Relaxed structures: BiScAl2O6

One point defect at a time was put into BiScAl2O6: Bi vacancy; Li interstitial. The perfect cell has 40 atoms. Its lattice was held, and the atoms relaxed.

A neutral Li interstitial in BiScAl2O6 (R3), 40-atom cell, spin-polarized, relaxed in r2SCAN:
41
Lattice="5.2251 3.0167 -4.4017 0 6.0335 4.4017 5.2251 -3.0167 4.4017" pbc="T T T"
Al 5.205 2.992 -1.514
Li 1.949 1.37 -1.173
O 3.61 2.108 -0.827
O 4.819 4.641 -0.621
O 6.242 2.436 0.028
Al 7.837 1.552 0.655
Al 5.252 5.995 0.696
Al 2.686 1.545 0.882
O 9.243 0.467 1.424
O 4.088 0.539 1.505
O 8.469 3.059 1.682
O 3.269 3.073 1.779
O 6.223 4.76 1.753
O 3.606 5.788 1.754
O 5.835 7.495 1.82
Sc 5.381 2.809 2.045
O 1.417 1.004 2.129
O 6.682 1.012 2.088
Sc 0.121 2.859 2.089
Al 7.834 4.531 2.733
Al 5.236 0.007 2.894
Al 2.629 4.537 2.884
O 3.666 -0.912 3.516
O 4.926 1.654 3.809
Bi 5.177 6.163 3.827
O 1.449 3.408 3.888
O 6.753 3.481 3.938
O 9.314 4.098 3.977
O 7.503 5.981 4.009
Bi 2.628 1.416 4.083
Bi 7.811 1.381 4.122
O 4.073 4.154 4.12
O 2.269 5.934 4.208
O 6.284 -0.594 4.454
Al 5.261 3.023 5.111
Sc 7.963 4.668 5.514
Sc 2.734 4.69 5.909
O 6.251 1.77 6.191
O 3.652 2.752 6.164
O 5.936 4.488 6.266
Bi 5.11 3.06 8.297

A neutral Li interstitial in BiScAl2O6 (R3), 40-atom cell, spin-polarized, relaxed in PBEsol:
41
Lattice="5.2212 3.0145 -4.3946 0 6.029 4.3946 5.2212 -3.0145 4.3946" pbc="T T T"
Al 5.2 2.986 -1.51
Li 1.951 1.362 -1.171
O 3.601 2.107 -0.825
O 4.809 4.641 -0.626
O 6.232 2.438 0.037
Al 7.833 1.55 0.65
Al 5.246 5.992 0.697
Al 2.686 1.548 0.884
O 9.226 0.449 1.422
O 4.082 0.528 1.505
O 8.48 3.052 1.678
O 6.215 4.748 1.746
O 3.593 5.797 1.75
O 3.285 3.073 1.783
O 5.846 7.493 1.812
Sc 5.388 2.805 2.043
O 1.405 1.016 2.128
O 6.673 1.017 2.083
Sc 0.128 2.855 2.09
Al 7.83 4.527 2.724
Al 5.236 0.005 2.892
Al 2.628 4.536 2.882
O 3.66 -0.917 3.501
O 4.923 1.658 3.799
Bi 5.173 6.157 3.821
O 1.437 3.402 3.868
O 6.738 3.48 3.921
O 9.298 4.09 3.972
O 7.499 5.975 3.999
Bi 2.631 1.416 4.078
Bi 7.804 1.382 4.124
O 4.058 4.155 4.128
O 2.264 5.925 4.211
O 6.271 -0.595 4.456
Al 5.259 3.024 5.103
Sc 7.963 4.674 5.499
Sc 2.74 4.69 5.902
O 6.243 1.762 6.182
O 3.647 2.757 6.151
O 5.947 4.486 6.249
Bi 5.11 3.056 8.279
